Crystal record: SrSn2Pb (P4/mmm)

This crystal was derived from SrPb3 (P4/mmm) by replacing 66.7% of the Pb by Sn in an ordered pattern.

Method
The geometry is from PBE (VASP, 450 eV cutoff) under symmetry constraints. Values from the machine-learned potential MACE-MPA-0 follow a separate relaxation.

Computing times, on virtual CPUs of a shared server
Method | k-points | One run
PBE (VASP) | 7×7×7 | not given
SCAN (GPAW) | 7×7×7 | 5.2 min on 2 CPUs
MACE-MPA-0 | n/a | under 1 s on 1 CPU
One run is the wall time to compute the 4-atom cell from scratch, at fixed geometry with those k-points, plus any analysis of its bands, orbitals and charges, which differs between methods.

A machine-learned potential finds that this structure, once disturbed, distorts and gains at least 28 meV per atom. The density of states is a broadened average over interpolated bands, and can be 20% or more from the value at the Fermi level itself. The orbitals' densities at the program's own Fermi level add up to more than the PBE density of states. Two such values in three are over 10% too low, and some by half. PBE: This metal's shear constants change too much with the k-mesh or smearing to give.

Structure
data_SrSn2Pb
_symmetry_space_group_name_H-M 'P4/mmm'
_symmetry_Int_Tables_number 123
_cell_length_a 4.944
_cell_length_b 4.944
_cell_length_c 4.935
_cell_angle_alpha 90
_cell_angle_beta 90
_cell_angle_gamma 90
loop_
_atom_site_label
_atom_site_fract_x
_atom_site_fract_y
_atom_site_fract_z
Sr1 0 0 0
Pb1 0.5 0.5 0
Sn1 0 0.5 0.5

Properties
Formation energy (eV/atom): PBE gives −0.371, MACE-MPA-0 gives −0.374
Volume per atom (Å³): PBE gives 30.16, MACE-MPA-0 gives 30.08
Bulk modulus (GPa): PBE gives 39, MACE-MPA-0 gives 35
Density of states within 0.4 eV of E_F (states/eV per atom): PBE gives 0.49

It has no band gap in PBE. With 10×10×10 k-points in place of 7×7×7, PBE gives a density of states within 0.4 eV of E_F of 0.43 states/eV per atom.

Stability
At 0 K, PBE finds it unstable, with imaginary vibration at the zone centre (down to 43i cm⁻¹).